VZnAl4 (P6322)

The starting structure is that of MoAl5 (P6322), with Mo replaced by V, and the Al on one of its sites replaced by Zn.

Method
VASP relaxed the atoms and the lattice in PBE, with PBE PAW potentials (Al, V_pv, Zn), a 520 eV cutoff, Gaussian smearing of 0.1 eV and 6×6×3 k-points along the computed cell's own vectors. The spins are collinear and spin–orbit coupling is left out, so no moment has an orbital part. An atom's moment is the part within a sphere round it, so the atoms' moments needn't add up to the cell's. In a test, such moments on V to Ni lay typically 0.2 to 0.4 μB from measured ordered moments. In a test, a search of spin orders like the one below ended with antiparallel spins for three in four known antiferromagnets, and with parallel ones for seven in eight ferromagnets.

Computing times, on virtual CPUs of a shared Intel Xeon server
Method | k-points | Work | Runs | Total CPU time
PBE (VASP) | 6×6×3 | 1 cell of 12 atoms, relaxed | 9 | 1.7 h
A total includes any relaxation, mostly from another method's geometry, and further runs for band edges, spin states, other properties or references, whose cells and meshes can differ.

The PBE formation energy is against the pure elements, each relaxed by the same method, and has no fitted corrections. In a test on known compounds, such values lay typically 0.05 eV per atom from measured enthalpies, and over 0.18 in one case of ten. It doesn't show whether the crystal is stable against other compounds.

Structure
The crystal is hexagonal (P6322). Its 12-atom cell in POSCAR format:
VZnAl4
1.0
4.9049 0 0
-2.4525 4.2478 0
0 0 8.9335
Al V Zn
8 2 2
Direct
0.6645 0 0
0 0.6645 0
0.6645 0.6645 0.5
0.3355 0 0.5
0.6667 0.3333 0.25
0.3355 0.3355 0
0.3333 0.6667 0.75
0 0.3355 0.5
0.3333 0.6667 0.25
0.6667 0.3333 0.75
0 0 0.75
0 0 0.25

Spin moments in μB, in the same order of atoms:
PBE: −0.01 −0.01 −0.01 −0.01 0.00 −0.01 0.00 −0.01 1.34 1.34 0.03 0.03

Results
Net spin moment of the 12-atom cell: PBE gives 3.33 μB
Formation energy: PBE gives −0.052 eV/atom
Volume: PBE gives 15.51 Å³ per atom

In PBE the state given has parallel spins, and no gap or one of under 0.1 eV. Its spins started with sizes of 2.5 μB on V. The crystal was first relaxed from a start with parallel spins, and two other patterns of signs were then tried at that geometry. The first state is the one given. The nearest other had antiparallel spins that cancel, and lay 4 meV per atom of V above it. So small a difference leaves the true order open. The relaxation kept the symmetry of the atoms and their starting spins. Any distortions of under 0.02 Å were then averaged out.